FeZn7Ge4O16 (P-1)

The starting structure is that of Mg7FeSi4O16 (P-1), with Si replaced by Ge, and Mg replaced by Zn.

VASP relaxed the atoms and the lattice in PBE+U, with PBE PAW potentials (O, Fe_pv, Zn, Ge_d), a 520 eV cutoff, Gaussian smearing of 0.05 eV, U = 5.3 eV on Fe d and 5×4×2 k-points along the computed cell's own vectors. r2SCAN was run once at that geometry, with no U, from the same starting spins. The spins are collinear and spin–orbit coupling is left out, so no moment has an orbital part. An atom's moment is the part within a sphere round it, so the atoms' moments needn't add up to the cell's. In a test, such moments on V to Ni lay typically 0.2 to 0.4 μB from measured ordered moments.

Computing times, on virtual CPUs of a shared Intel Xeon server
Method | k-points | Work | Runs | Total CPU time
PBE+U (VASP) | 5×4×2 | 1 cell of 28 atoms, relaxed | 12 | 44 h
r2SCAN (VASP) | 5×4×2 | 1 cell of 28 atoms, fixed geometry | 1 | 3.2 h
A total includes any relaxation, mostly from another method's geometry, and further runs for band edges, spin states, other properties or references, whose cells and meshes can differ.

The PBE+U formation energy is against the pure elements, each relaxed by the same method but with no U on Fe. It includes the fitted corrections of Wang et al. (2021) that the Materials Project uses: −0.687 eV for each O and −2.256 eV for each Fe. In a test on known compounds, such values lay typically 0.05 eV per atom from measured enthalpies, and over 0.18 in one case of ten. It doesn't show whether the crystal is stable against other compounds.

The crystal is triclinic (P-1). Its 28-atom cell in extended XYZ format, in Å:
28
Lattice="5.0061 -0.0009 0.0078 0.0227 6.1947 0.2779 0.0314 0.5305 10.852" pbc="T T T"
O 3.992 2.072 9.902
O 1.149 1.684 6.029
O 1.42 0.849 8.962
O 1.068 4.652 1.236
O 3.911 5.04 5.109
O 3.64 5.875 2.175
O 3.579 2.999 1.759
O 1.482 3.725 9.378
O 3.562 1.827 4.484
O 1.351 1.452 0.605
O 1.127 0.581 3.519
O 1.498 4.897 6.654
O 3.71 5.272 10.532
O 3.933 6.144 7.619
O 3.996 3.276 7.193
O 1.064 3.448 3.945
Fe 2.53 3.362 5.569
Zn 0 0 0
Zn 4.969 1.658 7.782
Zn 0.092 5.066 3.356
Zn 0.011 3.097 0.139
Zn 2.519 0.265 5.43
Zn 2.568 1.393 2.334
Zn 2.493 5.331 8.804
Ge 4.744 4.808 6.711
Ge 2.235 2.192 9.859
Ge 2.825 4.532 1.279
Ge 0.316 1.916 4.427

Spin moments in μB, in the same order of atoms:
PBE+U: 0.00 0.02 0.00 0.00 0.02 0.00 0.00 0.00 0.02 0.00 0.00 0.02 0.00 0.00 0.02 0.02 3.75 0.00 0.00 0.00 0.00 0.00 0.00 0.00 0.00 0.00 0.00 0.00
r2SCAN: 0.00 0.04 0.00 0.00 0.04 0.00 0.00 0.00 0.04 0.00 0.00 0.04 0.00 0.00 0.04 0.04 3.69 0.00 0.00 0.00 0.00 0.00 0.00 0.00 0.00 0.00 0.00 0.00

Property | Method and value
Net spin moment of the 28-atom cell | PBE+U gives 4.00 μB, r2SCAN gives 4.05 μB
Formation energy | PBE+U gives −1.885 eV/atom
Volume | PBE+U gives 11.99 Å³ per atom

In PBE+U the state given has parallel spins, and a gap at the computed k-points. Its spins started with sizes of 5 μB on Fe. The crystal was relaxed from a start with parallel spins. No other order was tried, so the true one is left open. The relaxation kept the symmetry of the atoms and their starting spins. Any distortions of under 0.02 Å were then averaged out.